Relaxed structures: HfCr3

In HfCr3, one Hf atom in 9 (16-fold site) was replaced by Sc or Ti. All runs used one cell of 36 atoms, in which the atoms and the lattice relaxed.

HfCr3 (C2/m), relaxed in r2SCAN:
{"group": "C2/m", "cell": {"a": 8.645, "b": 4.991, "c": 8.337, "beta": 110.21}, "sites": [["Cr", "2d", 0, 0.5, 0.5], ["Cr", "4i", 0.0829, 0.5, 0.2471], ["Cr", "4i", 0.1679, 0.5, 0.0033], ["Cr", "8j", 0.1679, 0.2491, 0.7529], ["Hf", "2a", 0, 0, 0], ["Hf", "4i", 0.1437, 0, 0.431]]}

HfCr3 (C2/m), relaxed in PBEsol:
{"group": "C2/m", "cell": {"a": 8.58, "b": 4.954, "c": 8.301, "beta": 110.14}, "sites": [["Cr", "2d", 0, 0.5, 0.5], ["Cr", "4i", 0.0832, 0.5, 0.2474], ["Cr", "4i", 0.1677, 0.5, 0.0029], ["Cr", "8j", 0.1679, 0.2488, 0.7526], ["Hf", "2a", 0, 0, 0], ["Hf", "4i", 0.1437, 0, 0.431]]}

HfCr3 (C2/m), relaxed in HSE06:
{"group": "C2/m", "cell": {"a": 8.639, "b": 4.987, "c": 8.252, "beta": 110.38}, "sites": [["Cr", "2d", 0, 0.5, 0.5], ["Cr", "4i", 0.0824, 0.5, 0.247], ["Cr", "4i", 0.1683, 0.5, 0.0045], ["Cr", "8j", 0.1678, 0.2499, 0.7534], ["Hf", "2a", 0, 0, 0], ["Hf", "4i", 0.1437, 0, 0.4309]]}

Sc substituting for Hf (16-fold site) in HfCr3 (C2/m), 1 in 9, relaxed in r2SCAN:
36
Lattice="2.4969 -1.4416 -7.8143 -0.0002 -8.6509 0.0002 -7.4918 -4.3256 -0.0002" pbc="T T T"
Cr -0.001 -8.652 -7.788
Cr -4.994 -8.649 -7.788
Cr -2.497 -4.326 -7.788
Cr -3.733 -12.263 -5.889
Cr -4.991 -10.092 -5.884
Cr 0 -10.078 -5.887
Cr -3.759 -7.938 -5.887
Cr -1.251 -7.932 -5.882
Cr 1.249 -7.933 -5.884
Cr -2.501 -5.768 -5.884
Cr -1.25 -3.601 -5.884
Cr 1.249 -3.601 -5.882
Sc 0 -5.767 -4.454
Hf -2.498 -10.093 -4.449
Hf -4.995 -5.767 -4.449
Cr -4.986 -11.54 -3.907
Cr -2.505 -7.213 -3.906
Cr -0.001 -2.875 -3.906
Hf -5.005 -8.657 -3.37
Hf 0 -8.639 -3.37
Hf -2.487 -4.331 -3.372
Cr -6.244 -10.813 -1.917
Cr -3.736 -10.815 -1.931
Cr -2.504 -8.657 -1.93
Cr -6.241 -6.48 -1.93
Cr -3.755 -6.49 -1.932
Cr -1.246 -6.487 -1.918
Cr -4.989 -4.334 -1.932
Cr 0 -4.328 -1.918
Cr -1.252 -2.154 -1.932
Cr -2.498 -10.093 -0.022
Hf -4.995 -8.651 -0.003
Hf -0.001 -8.651 -0.003
Cr -4.994 -5.767 -0.022
Cr -0.002 -5.766 -0.022
Hf -2.497 -4.325 -0.009

Sc substituting for Hf (16-fold site) in HfCr3 (C2/m), 1 in 9, relaxed in PBEsol:
36
Lattice="2.4784 -1.4309 -7.7819 -0.0004 -8.5867 0.0001 -7.4361 -4.2937 -0.0001" pbc="T T T"
Cr -4.957 -8.585 -7.76
Cr -0.002 -8.588 -7.76
Cr -2.478 -4.294 -7.761
Cr -3.706 -12.172 -5.863
Cr -4.955 -10.015 -5.858
Cr 0 -10.003 -5.861
Cr -3.731 -7.879 -5.861
Cr -1.24 -7.874 -5.856
Cr 1.238 -7.875 -5.857
Cr -2.483 -5.723 -5.857
Cr -1.243 -3.576 -5.857
Cr 1.242 -3.576 -5.856
Hf -2.479 -10.018 -4.43
Hf -4.958 -5.725 -4.43
Sc 0 -5.725 -4.436
Cr -4.951 -11.453 -3.891
Cr -2.485 -7.159 -3.89
Cr -0.001 -2.855 -3.89
Hf -4.968 -8.593 -3.356
Hf 0 -8.575 -3.356
Hf -2.469 -4.299 -3.358
Cr -6.2 -10.732 -1.913
Cr -3.708 -10.734 -1.925
Cr -2.485 -8.594 -1.924
Cr -6.193 -6.432 -1.924
Cr -3.728 -6.441 -1.926
Cr -1.236 -6.438 -1.914
Cr -4.952 -4.302 -1.925
Cr 0 -4.298 -1.914
Cr -1.243 -2.138 -1.926
Cr -2.479 -10.019 -0.02
Hf -4.958 -8.587 -0.002
Cr -4.957 -5.724 -0.02
Cr -0.002 -5.724 -0.018
Hf -2.479 -4.293 -0.007
Hf 0 0 -0.002

Sc substituting for Hf (16-fold site) in HfCr3 (C2/m), 1 in 9, relaxed in HSE06:
36
Lattice="2.4923 -1.4389 -7.727 0 -8.642 0.0015 -7.4842 -4.321 -0.0015" pbc="T T T"
Cr -4.991 -8.639 -7.693
Cr -0.003 -8.642 -7.692
Cr -2.496 -4.321 -7.692
Cr -3.733 -12.248 -5.825
Cr -4.992 -10.089 -5.82
Cr -0.001 -10.066 -5.825
Cr -3.756 -7.929 -5.827
Cr -1.255 -7.916 -5.815
Cr 1.252 -7.916 -5.818
Cr -2.497 -5.768 -5.82
Cr -1.243 -3.596 -5.82
Cr 1.239 -3.597 -5.815
Hf -2.496 -10.082 -4.402
Hf -4.991 -5.761 -4.403
Sc -0.001 -5.761 -4.407
Cr -4.981 -11.528 -3.86
Cr -2.505 -7.205 -3.861
Cr -0.002 -2.871 -3.861
Hf -5.004 -8.649 -3.334
Hf -0.001 -8.626 -3.332
Hf -2.483 -4.328 -3.335
Cr -6.232 -10.805 -1.895
Cr -3.734 -10.805 -1.906
Cr -2.503 -8.642 -1.906
Cr -6.241 -6.474 -1.908
Cr -3.751 -6.487 -1.91
Cr -1.248 -6.482 -1.893
Cr -4.983 -4.326 -1.908
Cr 0.001 -4.32 -1.893
Cr -1.247 -2.15 -1.91
Cr -2.496 -10.081 -0.026
Hf -4.991 -8.642 -0.006
Hf -0.001 -8.641 -0.005
Cr -4.991 -5.761 -0.028
Cr 0 -5.761 -0.036
Hf -2.494 -4.322 -0.006

Ti substituting for Hf (16-fold site) in HfCr3 (C2/m), 1 in 9, relaxed in r2SCAN:
36
Lattice="2.4866 -1.4357 -7.8115 0.0004 -8.6159 0.0005 -7.4618 -4.3076 -0.0005" pbc="T T T"
Cr -4.975 -8.617 -7.784
Cr 0.001 -8.614 -7.784
Hf 0.001 -5.744 -7.794
Cr -2.488 -4.308 -7.783
Cr -3.728 -12.207 -5.88
Cr -4.999 -10.046 -5.868
Cr 0 -10.047 -5.882
Cr -3.735 -7.9 -5.882
Cr -1.226 -7.879 -5.868
Cr 1.227 -7.879 -5.867
Cr -2.463 -5.737 -5.868
Cr -1.238 -3.614 -5.868
Cr 1.236 -3.614 -5.868
Hf -2.487 -10.052 -4.448
Hf -4.974 -5.744 -4.449
Ti 0 -5.744 -4.434
Cr -4.985 -11.482 -3.907
Cr -2.477 -7.173 -3.908
Cr -0.001 -2.884 -3.908
Hf -4.991 -8.624 -3.378
Hf 0 -8.597 -3.377
Hf -2.472 -4.317 -3.373
Cr -6.23 -10.763 -1.949
Cr -3.729 -10.767 -1.933
Cr -2.487 -8.618 -1.935
Cr -6.217 -6.46 -1.935
Cr -3.734 -6.461 -1.934
Cr -1.229 -6.455 -1.948
Cr -4.976 -4.311 -1.934
Cr 0.001 -4.323 -1.948
Cr -1.245 -2.151 -1.934
Cr -2.487 -10.051 -0.022
Hf -4.976 -8.616 -0.002
Hf 0 -8.614 -0.001
Cr -4.975 -5.744 -0.022
Cr -0.001 -5.743 -0.026

Ti substituting for Hf (16-fold site) in HfCr3 (C2/m), 1 in 9, relaxed in PBEsol:
36
Lattice="2.4682 -1.425 -7.7834 0 -8.5515 0.0003 -7.4058 -4.2757 -0.0003" pbc="T T T"
Cr -4.938 -8.553 -7.76
Cr 0.001 -8.55 -7.759
Hf 0.001 -5.701 -7.766
Cr -2.469 -4.275 -7.759
Cr -3.699 -12.117 -5.857
Cr 0 -9.97 -5.858
Cr -3.709 -7.842 -5.859
Cr -4.962 -9.97 -5.845
Cr -1.216 -7.821 -5.845
Cr 1.216 -7.821 -5.844
Cr -2.445 -5.693 -5.844
Cr -1.229 -3.588 -5.844
Cr 1.228 -3.588 -5.845
Hf -2.469 -9.977 -4.432
Hf -4.937 -5.701 -4.433
Ti 0 -5.701 -4.42
Cr -4.948 -11.396 -3.893
Cr -2.458 -7.119 -3.894
Cr -0.001 -2.863 -3.894
Hf -4.954 -8.561 -3.365
Hf 0 -8.532 -3.365
Hf -2.453 -4.285 -3.362
Cr -6.184 -10.682 -1.944
Cr -3.7 -10.686 -1.929
Cr -2.469 -8.555 -1.93
Cr -6.168 -6.411 -1.93
Cr -3.707 -6.412 -1.929
Cr -1.22 -6.406 -1.943
Cr -4.938 -4.28 -1.929
Cr 0.001 -4.292 -1.943
Cr -1.237 -2.135 -1.929
Cr -2.469 -9.977 -0.018
Hf -4.938 -8.552 -0.001
Hf 0 -8.55 0
Cr -4.937 -5.701 -0.018
Cr -0.001 -5.7 -0.022

Ti substituting for Hf (16-fold site) in HfCr3 (C2/m), 1 in 9, relaxed in HSE06:
36
Lattice="2.4829 -1.4335 -7.7203 0.0007 -8.6079 0.0015 -7.455 -4.3034 -0.0015" pbc="T T T"
Cr -4.973 -8.607 -7.684
Cr -0.001 -8.605 -7.683
Hf -0.001 -5.738 -7.695
Cr -2.487 -4.302 -7.683
Cr -3.734 -12.19 -5.812
Cr -4.999 -10.04 -5.802
Cr -0.001 -10.045 -5.818
Cr -3.726 -7.888 -5.819
Cr -1.226 -7.867 -5.801
Cr 1.226 -7.866 -5.8
Cr -2.458 -5.732 -5.8
Cr -1.234 -3.613 -5.8
Cr 1.23 -3.612 -5.801
Hf -2.485 -10.042 -4.399
Hf -4.97 -5.738 -4.401
Ti -0.001 -5.738 -4.378
Cr -4.98 -11.47 -3.861
Cr -2.474 -7.165 -3.862
Cr -0.002 -2.883 -3.862
Hf -4.987 -8.616 -3.339
Hf 0 -8.589 -3.337
Hf -2.47 -4.312 -3.329
Cr -6.222 -10.754 -1.93
Cr -3.73 -10.758 -1.906
Cr -2.485 -8.602 -1.911
Cr -6.217 -6.458 -1.913
Cr -3.727 -6.459 -1.91
Cr -1.228 -6.45 -1.924
Cr -4.973 -4.301 -1.908
Cr 0.002 -4.318 -1.924
Cr -1.239 -2.151 -1.91
Cr -2.485 -10.04 -0.03
Hf -4.971 -8.608 -0.003
Hf 0 -8.607 -0.001
Cr -4.972 -5.739 -0.031
Cr -0.001 -5.738 -0.036
